PbSi2CGe2 (P3m1)

This crystal was derived from SnSi2CGe2 (P3m1; itself made from SiGe by substitution) by replacing Sn by Pb.

How was it computed?
The geometry is from PBE (GPAW, 550 eV cutoff) under symmetry constraints. Values from the machine-learned potential PET-OMat-S follow a separate relaxation.

Computing times, on virtual CPUs of a shared server
Method | k-points | One run
PBE (GPAW) | 9×9×2 | 1.9 min on 4 CPUs
TPSS (VASP) | 9×9×2 | not given
PET-OMat-S | n/a | under 1 s on 1 CPU
One run is the wall time to compute the 12-atom cell from scratch, at fixed geometry with those k-points, plus any analysis of its bands, orbitals and charges, which differs between methods.

An atom moved by 1.1 Å as the cell relaxed, so its bonds may not be those that it was built with. A machine-learned potential finds that this structure, once disturbed, distorts and gains at least 35 meV per atom. The density of states is a broadened average over interpolated bands, and can be 20% or more from the value at the Fermi level itself. The formation energy's elemental references include diamond-cubic C.

Where are the atoms?
The crystal is trigonal, P3m1 (No. 156), with a = 3.648 Å, c = 22.349 Å. Its sites are C 1a (0, 0, 0.8730), 1a (0, 0, 0.1695); Si 1a (0, 0, 0.3470), 1b (1/3, 2/3, 0.5024), 1a (0, 0, 0.0830), 1b (1/3, 2/3, 0.1936); Ge 1b (1/3, 2/3, 0.0353), 1a (0, 0, 0.4549), 1b (1/3, 2/3, 0.6124), 1b (1/3, 2/3, 0.3020); Pb 1a (0, 0, 0.7677), 1b (1/3, 2/3, 0.9093).

What does the calculation predict?
Property | PBE | PET-OMat-S
Formation energy (eV/atom) | 0.542 | 0.541
Volume per atom (Å³) | 21.46 | 21.01
Density of states within 0.4 eV of E_F (states/eV per atom) | 0.22 | n/a

It has no band gap in PBE.

What is known of its stability?
At 0 K, PET-OMat-S finds a vibration that is very soft or unstable. In PBE it is unstable against its elements.